Relaxed structures: MgCdZn2Se4

In MgCdZn2Se4, every Se atom was replaced by O, S or Te. Each began in the structure of MgCdZn2Se4, and the atoms and the lattice relaxed within its symmetry.

MgCdZn2Se4 (I-42m), relaxed in r2SCAN:
{"group": "I-42m", "cell": {"a": 5.823, "c": 11.815}, "sites": [["Cd", "2b", 0, 0, 0.5], ["Mg", "2a", 0, 0, 0], ["Se", "8i", 0.2438, 0.2438, 0.8658], ["Zn", "4d", 0, 0.5, 0.25]]}

MgCdZn2O4 (I-42m), relaxed in r2SCAN:
{"group": "I-42m", "cell": {"a": 4.715, "c": 9.192}, "sites": [["Cd", "2b", 0, 0, 0.5], ["Mg", "2a", 0, 0, 0], ["O", "8i", 0.2293, 0.2293, 0.8666], ["Zn", "4d", 0, 0.5, 0.25]]}

MgCdZn2S4 (I-42m), relaxed in r2SCAN:
{"group": "I-42m", "cell": {"a": 5.55, "c": 11.261}, "sites": [["Cd", "2b", 0, 0, 0.5], ["Mg", "2a", 0, 0, 0], ["S", "8i", 0.2425, 0.2425, 0.8653], ["Zn", "4d", 0, 0.5, 0.25]]}

MgCdZn2Te4 (I-42m), relaxed in PBEsol:
{"group": "I-42m", "cell": {"a": 6.229, "c": 12.673}, "sites": [["Cd", "2b", 0, 0, 0.5], ["Mg", "2a", 0, 0, 0], ["Te", "8i", 0.2481, 0.2481, 0.8658], ["Zn", "4d", 0, 0.5, 0.25]]}

MgCdZn2S4 (I-42m), held on the lattice of MgCdZn2Se4, relaxed in r2SCAN:
{"group": "I-42m", "cell": {"a": 5.823, "c": 11.816}, "sites": [["Cd", "2b", 0, 0, 0.5], ["Mg", "2a", 0, 0, 0], ["S", "8i", 0.244, 0.244, 0.8656], ["Zn", "4d", 0, 0.5, 0.25]]}

MgCdZn2S4 (I-42m), held on the lattice of MgCdZn2Se4, relaxed in PBEsol:
{"group": "I-42m", "cell": {"a": 5.786, "c": 11.773}, "sites": [["Cd", "2b", 0, 0, 0.5], ["Mg", "2a", 0, 0, 0], ["S", "8i", 0.2456, 0.2456, 0.8652], ["Zn", "4d", 0, 0.5, 0.25]]}
